Computed properties of TaV4Si (Cmmm)

This crystal was derived from V5Si (Cmmm) by replacing 20% of the V by Ta in an ordered pattern.

How was it computed?
VASP relaxed the cell in r2SCAN, with PBE PAW potentials (Si, V_sv, Ta_pv), a 500 eV cutoff, Gaussian smearing of 0.1 eV. A copy was also relaxed with PBEsol (GPAW) and the machine-learned potential PET-OMat-S.

Computing times, on virtual CPUs of a shared Intel Xeon server
Method | k-points | One run
r2SCAN (VASP) | 9×9×12 | not given
r2SCAN (GPAW) | 9×9×12 | 6.9 min on 8 CPUs
PBEsol (GPAW) | 9×9×12 | 3.2 min on 6 CPUs
PET-OMat-S | n/a | under 1 s on 1 CPU
One run is the wall time to compute the 6-atom cell from scratch, at fixed geometry with those k-points, plus any analysis of its bands, orbitals and charges, which differs between methods.

The density of states is a broadened average over interpolated bands, and can be 20% or more from the value at the Fermi level itself.

Where are the atoms?
{"space_group": "Cmmm (No. 65)", "abc_angstrom": [4.201, 12.489, 3.204], "angles": [90, 90, 90], "sites": [["Si", "2c", 0, 0.5, 0.5], ["Ta", "2a", 0, 0, 0], ["V", "4i", 0, 0.3283, 0], ["V", "4j", 0, 0.1664, 0.5]]}

What is known of its stability?
At 0 K, PET-OMat-S finds no imaginary vibration in a supercell of 12 atoms. Its r2SCAN energy of mixing from V5Si and Ta5Si in the Cmmm structure is +70 meV/atom.

What does the calculation predict?
Formation energy (eV/atom): r2SCAN gives −0.185, PBEsol gives −0.181, PET-OMat-S gives −0.165
Volume per atom (Å³): r2SCAN gives 14.01, PBEsol gives 13.79, PET-OMat-S gives 14.17
Bulk modulus (GPa): PET-OMat-S gives 183
Density of states within 0.4 eV of E_F (states/eV per atom): r2SCAN gives 0.97, PBEsol gives 1.05

It has no band gap in r2SCAN, and the states at the Fermi level are mainly V d.